Relaxed structures: In2Ga2PAs3

One point defect at a time was put into In2Ga2PAs3: Ga vacancy; In vacancy. The perfect cell has 32 atoms. Its lattice was held, and the atoms relaxed.

In2Ga2PAs3 (Fmm2), relaxed in r2SCAN:
{"group": "Fmm2", "cell": {"a": 8.215, "b": 8.24, "c": 11.741}, "sites": [["As", "4a", 0, 0, 0.6152], ["As", "8b", 0.25, 0.25, 0.3853], ["Ga", "8d", 0.2438, 0, 0.0019], ["In", "8c", 0, 0.2445, 0.2478], ["P", "4a", 0, 0, 0.1147]]}

A neutral Ga vacancy in In2Ga2PAs3 (Fmm2), 32-atom cell, relaxed in r2SCAN:
31
Lattice="-8.2395 0 0 -4.1198 -8.2149 -5.8703 -4.1198 -8.2149 5.8703" pbc="T T T"
In -10.184 -8.227 -2.826
In -6.295 -8.227 -2.826
In -10.266 -4.11 -2.819
In -6.214 -4.11 -2.819
As -8.24 -12.371 -1.384
P -12.359 -12.326 -1.377
As -4.12 -8.207 -1.356
P -4.12 -4.097 -1.352
P -8.24 -8.205 -1.202
As -8.24 -4.202 -1.134
Ga -8.24 -1.971 -0.066
Ga -8.24 -14.434 0.011
Ga -12.359 -14.322 -0.026
Ga -12.359 -10.321 -0.03
Ga -8.24 -10.261 -0.038
Ga -4.12 -6.093 0.006
Ga -4.12 -2.09 -0.027
As -10.184 -6.14 1.157
As -6.295 -6.14 1.157
As -6.182 -2.032 1.347
As -2.058 -2.032 1.347
As -14.404 -14.38 1.389
As -10.315 -14.38 1.389
As -10.311 -10.289 1.364
As -6.168 -10.289 1.364
In -10.332 -8.133 2.883
In -6.147 -8.133 2.883
In -10.251 -4.168 2.895
In -6.229 -4.168 2.895
As -8.24 -8.199 4.483
P -4.12 -8.171 4.474

A neutral Ga vacancy in In2Ga2PAs3 (Fmm2), 32-atom cell, relaxed in PBEsol:
31
Lattice="-8.2187 0 0 -4.1094 -8.1928 -5.8484 -4.1094 -8.1928 5.8484" pbc="T T T"
In -10.147 -8.201 -2.797
In -6.291 -8.201 -2.797
In -10.23 -4.1 -2.788
In -6.208 -4.1 -2.788
P -12.328 -12.296 -1.382
As -8.219 -12.34 -1.401
As -4.109 -8.177 -1.338
P -4.109 -4.091 -1.334
P -8.219 -8.124 -1.146
As -8.219 -4.257 -1.07
Ga -8.219 -1.973 -0.08
Ga -8.219 -14.398 0.006
Ga -12.328 -14.281 -0.027
Ga -12.328 -10.299 -0.033
Ga -8.219 -10.227 -0.047
Ga -4.109 -2.083 -0.025
Ga -4.109 -6.072 0.052
As -10.074 -6.125 1.086
As -6.364 -6.125 1.086
As -6.169 -2.022 1.348
As -2.05 -2.022 1.348
As -14.367 -14.34 1.393
As -10.289 -14.34 1.393
As -10.284 -10.265 1.365
As -6.153 -10.265 1.365
In -10.301 -8.09 2.854
In -6.136 -8.09 2.854
In -10.217 -4.181 2.863
In -6.22 -4.181 2.863
P -4.109 -8.147 4.434
As -8.219 -8.173 4.46

A neutral In vacancy in In2Ga2PAs3 (Fmm2), 32-atom cell, relaxed in r2SCAN:
31
Lattice="-8.2395 0 0 -4.1198 -8.2149 -5.8703 -4.1198 -8.2149 5.8703" pbc="T T T"
As -10.31 -9.951 -4.447
As -10.31 -6.479 -4.447
In -14.375 -12.303 -2.909
In -10.337 -12.167 -2.912
In -10.337 -4.263 -2.912
In -6.136 -4.127 -2.909
In -6.242 -8.215 -2.813
As -12.174 -8.215 -1.482
P -8.372 -8.215 -1.39
P -12.363 -12.319 -1.333
As -8.231 -12.314 -1.326
As -8.231 -4.116 -1.326
P -4.123 -4.111 -1.333
Ga -12.346 -10.261 -0.074
Ga -4.107 -6.168 -0.074
Ga -8.223 -14.46 0.003
Ga -12.397 -14.36 0
Ga -8.241 -10.165 -0.039
Ga -8.241 -6.265 -0.039
Ga -4.157 -2.07 0
Ga -8.223 -1.969 0.003
As -10.302 -10.282 1.347
As -6.167 -10.333 1.338
As -10.302 -6.148 1.347
As -6.167 -6.096 1.338
As -10.31 -14.41 1.354
As -2.071 -2.019 1.354
In -10.352 -8.215 2.946
In -6.135 -8.215 2.92
As -8.23 -8.215 4.486
P -4.14 -8.215 4.497

A neutral In vacancy in In2Ga2PAs3 (Fmm2), 32-atom cell, relaxed in PBEsol:
31
Lattice="-8.2187 0 0 -4.1094 -8.1928 -5.8484 -4.1094 -8.1928 5.8484" pbc="T T T"
As -10.285 -9.867 -4.355
As -10.285 -6.519 -4.355
In -14.34 -12.269 -2.895
In -10.314 -12.149 -2.922
In -10.314 -4.237 -2.922
In -6.121 -4.117 -2.895
In -6.223 -8.193 -2.781
As -12.074 -8.193 -1.548
P -8.404 -8.193 -1.44
P -12.328 -12.297 -1.328
As -8.218 -12.29 -1.318
As -8.218 -4.096 -1.318
P -4.109 -4.088 -1.328
Ga -12.309 -10.223 -0.105
Ga -8.225 -10.125 -0.061
Ga -8.225 -6.261 -0.061
Ga -4.09 -6.163 -0.105
Ga -8.177 -14.424 0.027
Ga -12.392 -14.32 0.026
Ga -4.173 -2.065 0.026
Ga -8.177 -1.962 0.027
As -10.278 -10.254 1.335
As -6.149 -10.291 1.313
As -10.278 -6.132 1.335
As -6.149 -6.094 1.313
As -10.285 -14.376 1.353
As -2.066 -2.009 1.353
In -10.329 -8.193 2.939
In -6.118 -8.193 2.914
As -8.213 -8.193 4.482
P -4.128 -8.193 4.491
